Relaxed structures: BaCu4P2

In BaCu4P2, a fraction x of the Ba atoms was replaced by Ca. Every composition used one cell of 14 atoms with 2 of these sites, and the atoms and the lattice relaxed.

BaCu4P2 (P2/m), relaxed in r2SCAN (VASP):
{"group": "P2/m", "cell": {"a": 3.961, "b": 4.034, "c": 7.834, "beta": 104.59}, "sites": [["Ba", "1a", 0, 0, 0], ["Cu", "2m", 0.3081, 0, 0.6139], ["Cu", "2n", 0.2012, 0.5, 0.4011], ["P", "2n", 0.3746, 0.5, 0.7511]]}

BaCu4P2 (P2/m), relaxed in PBEsol (VASP):
{"group": "P2/m", "cell": {"a": 3.941, "b": 4.002, "c": 7.668, "beta": 104.82}, "sites": [["Ba", "1a", 0, 0, 0], ["Cu", "2m", 0.3065, 0, 0.614], ["Cu", "2n", 0.1995, 0.5, 0.398], ["P", "2n", 0.3778, 0.5, 0.7572]]}

BaCaCu8P4 (C2/m), relaxed in PBEsol (VASP):
{"group": "C2/m", "cell": {"a": 7.839, "b": 7.945, "c": 7.352, "beta": 105.48}, "sites": [["Ba", "2b", 0, 0.5, 0], ["Ca", "2a", 0, 0, 0], ["Cu", "4i", 0.1499, 0, 0.6228], ["Cu", "4i", 0.16, 0.5, 0.6164], ["Cu", "8j", 0.0978, 0.2468, 0.3916], ["P", "8j", 0.1938, 0.2509, 0.7741]]}

CaCu4P2 (P2/m), relaxed in r2SCAN (VASP):
{"group": "P2/m", "cell": {"a": 3.882, "b": 3.88, "c": 6.911, "beta": 106.0}, "sites": [["Ca", "1a", 0, 0, 0], ["Cu", "2m", 0.3119, 0, 0.6283], ["Cu", "2n", 0.1858, 0.5, 0.3702], ["P", "2n", 0.4095, 0.5, 0.822]]}

CaCu4P2 (P2/m), relaxed in PBEsol (VASP):
{"group": "P2/m", "cell": {"a": 3.855, "b": 3.845, "c": 6.871, "beta": 105.98}, "sites": [["Ca", "1a", 0, 0, 0], ["Cu", "2m", 0.3129, 0, 0.6285], ["Cu", "2n", 0.1851, 0.5, 0.3695], ["P", "2n", 0.4102, 0.5, 0.8232]]}
